Trigonal ScInB2N4 from first principles

ScInB2N4 was modelled from AlBN2 (P3m1; itself made from AlN by substitution) by replacing Al by Sc, then making a 1 + 1 superlattice of Sc and In (0001) planes.

The geometry is from PBEsol (VASP, 520 eV cutoff) under symmetry constraints. Single-point runs followed with SCAN (VASP). Values from the machine-learned potential PET-OMAD-S follow a separate relaxation.

Computing times, on virtual CPUs of a shared server
Method | k-points | One run
PBEsol (VASP) | 10×10×3 | 1.9 min on 1 CPU
SCAN (VASP) | 10×10×3 | 4.4 min on 1 CPU
PET-OMAD-S | n/a | under 1 s on 1 CPU
One run is the wall time to compute the 8-atom cell from scratch, at fixed geometry with those k-points, plus any analysis of its bands, orbitals and charges, which differs between methods.

A machine-learned potential finds that this structure, once disturbed, distorts and gains at least 477 meV per atom. In PBEsol, the valence edge lies off the points of symmetry and was only roughly located, which at times puts the hole mass 10% or more off.

The crystal is trigonal (P3m1). Its primitive cell in POSCAR format:
ScInB2N4
1.0
3.0442 0 0
-1.5221 2.6364 0
0 0 10.1726
B N In Sc
2 4 1 1
Direct
0.3333 0.6667 0.493
0.3333 0.6667 0.9846
0.6667 0.3333 0.0347
0.6667 0.3333 0.5453
0.3333 0.6667 0.3483
0.3333 0.6667 0.8404
0.6667 0.3333 0.2449
0.6667 0.3333 0.7489

Sc has 4 N at 1.99 to 2.07 Å; In has 4 N at 2.05 to 2.14 Å; B has 4 N at 1.47 to 1.84 Å.

At 0 K, PET-OMAD-S finds it unstable, with imaginary vibration at the zone centre (down to 159i cm⁻¹).

Property | PBEsol | PET-OMAD-S | SCAN
Band gap (eV) | 1.32 | n/a | 1.57
Formation energy (eV/atom) | −0.381 | −0.384 | n/a
Volume per atom (Å³) | 10.21 | 10.24 | n/a
Harmonic-mean electron mass (m_e) | 0.387 | n/a | 0.371
Harmonic-mean hole mass (m_e) | 0.82 | n/a | 0.81

In PBEsol the gap is nearly direct in this ordered cell; the valence edge is mainly N p.